Relaxed structures: MnFe5Ge3

In MnFe5Ge3, one Mn atom in 4 (8-fold site) was replaced by Ti, Co or Mo. All runs used one cell of 36 atoms, in which the atoms and the lattice relaxed.

MnFe5Ge3 (P-31m), spin-polarized, relaxed in PBEsol:
{"group": "P-31m", "cell": {"a": 6.904, "c": 4.912}, "sites": [["Fe", "2c", "1/3", "2/3", 0], ["Fe", "2d", "1/3", "2/3", 0.5], ["Fe", "6k", 0, 0.3355, 0.1794], ["Ge", "6k", 0, 0.3317, 0.6908], ["Mn", "1a", 0, 0, 0], ["Mn", "1b", 0, 0, 0.5]]}

MnFe5Ge3 (P-31m), spin-polarized, relaxed in r2SCAN (doubtful):
{"group": "P-31m", "cell": {"a": 7.112, "c": 5.169}, "sites": [["Fe", "2c", "1/3", "2/3", 0], ["Fe", "2d", "1/3", "2/3", 0.5], ["Fe", "6k", 0, 0.3445, 0.2035], ["Ge", "6k", 0, 0.3266, 0.7204], ["Mn", "1a", 0, 0, 0], ["Mn", "1b", 0, 0, 0.5]]}

Ti substituting for Mn (8-fold site) in MnFe5Ge3 (P-31m), 1 in 4, spin-polarized, relaxed in PBEsol (doubtful):
{"group": "P-31m", "cell": {"a": 6.952, "c": 9.869}, "sites": [["Fe", "2c", "1/3", "2/3", 0], ["Fe", "2d", "1/3", "2/3", 0.5], ["Fe", "4h", "1/3", "2/3", 0.2519], ["Fe", "6k", 0, 0.3253, 0.8421], ["Fe", "6k", 0, 0.3377, 0.343], ["Ge", "6k", 0, 0.3312, 0.5965], ["Ge", "6k", 0, 0.3459, 0.1011], ["Mn", "1b", 0, 0, 0.5], ["Mn", "2e", 0, 0, 0.2561], ["Ti", "1a", 0, 0, 0]]}

Ti substituting for Mn (8-fold site) in MnFe5Ge3 (P-31m), 1 in 4, spin-polarized, relaxed in r2SCAN (doubtful):
{"group": "P-31m", "cell": {"a": 7.13, "c": 10.392}, "sites": [["Fe", "2c", "1/3", "2/3", 0], ["Fe", "2d", "1/3", "2/3", 0.5], ["Fe", "4h", "1/3", "2/3", 0.252], ["Fe", "6k", 0, 0.3441, 0.3525], ["Fe", "6k", 0, 0.3443, 0.8485], ["Ge", "6k", 0, 0.3268, 0.6086], ["Ge", "6k", 0, 0.3296, 0.1125], ["Mn", "1b", 0, 0, 0.5], ["Mn", "2e", 0, 0, 0.2511], ["Ti", "1a", 0, 0, 0]]}

Co substituting for Mn (8-fold site) in MnFe5Ge3 (P-31m), 1 in 4, spin-polarized, relaxed in PBEsol (doubtful):
{"group": "P-31m", "cell": {"a": 6.9, "c": 9.827}, "sites": [["Co", "1a", 0, 0, 0], ["Fe", "2c", "1/3", "2/3", 0], ["Fe", "2d", "1/3", "2/3", 0.5], ["Fe", "4h", "1/3", "2/3", 0.2498], ["Fe", "6k", 0, 0.3333, 0.84], ["Fe", "6k", 0, 0.3357, 0.339], ["Ge", "6k", 0, 0.3325, 0.5953], ["Ge", "6k", 0, 0.3328, 0.0951], ["Mn", "1b", 0, 0, 0.5], ["Mn", "2e", 0, 0, 0.252]]}

Co substituting for Mn (8-fold site) in MnFe5Ge3 (P-31m), 1 in 4, spin-polarized, relaxed in r2SCAN (doubtful):
{"group": "P-31m", "cell": {"a": 7.12, "c": 10.238}, "sites": [["Co", "1a", 0, 0, 0], ["Fe", "2c", "1/3", "2/3", 0], ["Fe", "2d", "1/3", "2/3", 0.5], ["Fe", "4h", "1/3", "2/3", 0.2522], ["Fe", "6k", 0, 0.3399, 0.3492], ["Fe", "6k", 0, 0.3588, 0.8576], ["Ge", "6k", 0, 0.312, 0.1067], ["Ge", "6k", 0, 0.3301, 0.6113], ["Mn", "1b", 0, 0, 0.5], ["Mn", "2e", 0, 0, 0.2457]]}

Mo substituting for Mn (8-fold site) in MnFe5Ge3 (P-31m), 1 in 4, spin-polarized, relaxed in PBEsol:
{"group": "P-31m", "cell": {"a": 6.947, "c": 9.888}, "sites": [["Fe", "2c", "1/3", "2/3", 0], ["Fe", "2d", "1/3", "2/3", 0.5], ["Fe", "4h", "1/3", "2/3", 0.2509], ["Fe", "6k", 0, 0.3333, 0.8378], ["Fe", "6k", 0, 0.3367, 0.3435], ["Ge", "6k", 0, 0.3313, 0.5952], ["Ge", "6k", 0, 0.3404, 0.1007], ["Mn", "1b", 0, 0, 0.5], ["Mn", "2e", 0, 0, 0.2555], ["Mo", "1a", 0, 0, 0]]}

Mo substituting for Mn (8-fold site) in MnFe5Ge3 (P-31m), 1 in 4, spin-polarized, relaxed in r2SCAN (doubtful):
{"group": "P-31m", "cell": {"a": 7.137, "c": 10.34}, "sites": [["Fe", "2c", "1/3", "2/3", 0], ["Fe", "2d", "1/3", "2/3", 0.5], ["Fe", "4h", "1/3", "2/3", 0.252], ["Fe", "6k", 0, 0.3426, 0.3515], ["Fe", "6k", 0, 0.3476, 0.8512], ["Ge", "6k", 0, 0.3271, 0.1105], ["Ge", "6k", 0, 0.3282, 0.609], ["Mn", "1b", 0, 0, 0.5], ["Mn", "2e", 0, 0, 0.2509], ["Mo", "1a", 0, 0, 0]]}
